Relaxed structures: Al2GaBNP3

In Al2GaBNP3, one N atom in 4 was replaced by C, O or Si. All runs used one cell of 32 atoms, in which the atoms and the lattice relaxed.

C substituting for N in Al2GaBNP3 (Amm2), 1 in 4, relaxed in PBEsol (VASP):
{"group": "Imm2", "cell": {"a": 7.116, "b": 13.637, "c": 10.254}, "sites": [["Al", "4c", 0.2189, 0.5, 0.2344], ["Al", "4c", 0.223, 0, 0.2343], ["Al", "8e", 0.2184, 0.2484, 0.2328], ["B", "4d", 0, 0.1249, 0.4998], ["B", "4d", 0, 0.3751, 0.4971], ["C", "2a", 0, 0, 0.1265], ["Ga", "4d", 0, 0.1217, 0.0192], ["Ga", "4d", 0, 0.3737, 0.0207], ["N", "2b", 0, 0.5, 0.1287], ["N", "4d", 0, 0.2494, 0.1278], ["P", "2a", 0, 0, 0.6088], ["P", "2b", 0, 0.5, 0.6073], ["P", "4d", 0, 0.2508, 0.6076], ["P", "8e", 0.2267, 0.3735, 0.3872], ["P", "8e", 0.2283, 0.1248, 0.3917]]}

O substituting for N in Al2GaBNP3 (Amm2), 1 in 4, spin-polarized, relaxed in PBEsol (VASP):
32
Lattice="0 7.0662 0 7.0835 -3.5331 -5.0509 -7.0514 -3.5331 -5.0059" pbc="T T T"
Al -3.511 -5.087 -7.376
Al -0.003 -5.104 -7.394
Al 3.525 -5.09 -7.405
Al -3.511 -1.969 -7.376
Al -0.003 -1.952 -7.394
Al 3.525 -1.967 -7.405
N -3.47 -3.528 -6.287
N -0.034 -3.528 -6.331
N 3.388 -3.528 -6.335
P -3.524 0.005 -6.073
P -0.005 0.005 -6.077
P 3.523 0.005 -6.109
Ga -5.111 -3.528 -5.163
Ga -1.727 -3.528 -5.197
Ga 1.678 -3.528 -5.24
Ga 4.962 -3.528 -5.154
B -5.299 0.005 -4.997
B -1.765 0.005 -4.98
B 1.764 0.005 -5.005
B 5.285 0.005 -5.044
P -5.318 -1.601 -3.869
P 1.775 -1.616 -3.894
P 5.29 -1.595 -3.907
P -5.318 1.611 -3.869
P 1.775 1.626 -3.894
P 5.29 1.604 -3.907
P -1.758 -1.588 -3.835
P -1.758 1.598 -3.835
Al 0.042 -1.55 -2.359
Al 0.042 1.559 -2.359
O 0.348 0.005 -1.426
P -0.018 3.538 -1.062

Si substituting for N in Al2GaBNP3 (Amm2), 1 in 4, relaxed in PBEsol (VASP):
{"group": "Imm2", "cell": {"a": 7.096, "b": 14.076, "c": 10.337}, "sites": [["Al", "4c", 0.2209, 0.5, 0.2369], ["Al", "4c", 0.2439, 0.5, 0.761], ["Al", "8e", 0.217, 0.2454, 0.2321], ["B", "4d", 0, 0.1245, 0.5019], ["B", "4d", 0, 0.3726, 0.4944], ["Ga", "4d", 0, 0.1433, 0.9998], ["Ga", "4d", 0, 0.3755, 0.0297], ["N", "2b", 0, 0.5, 0.1322], ["N", "4d", 0, 0.2512, 0.1263], ["P", "2a", 0, 0, 0.6085], ["P", "2b", 0, 0.5, 0.6005], ["P", "4d", 0, 0.2517, 0.6069], ["P", "8e", 0.222, 0.3707, 0.3786], ["P", "8e", 0.2324, 0.1291, 0.397], ["Si", "2a", 0, 0, 0.1138]]}
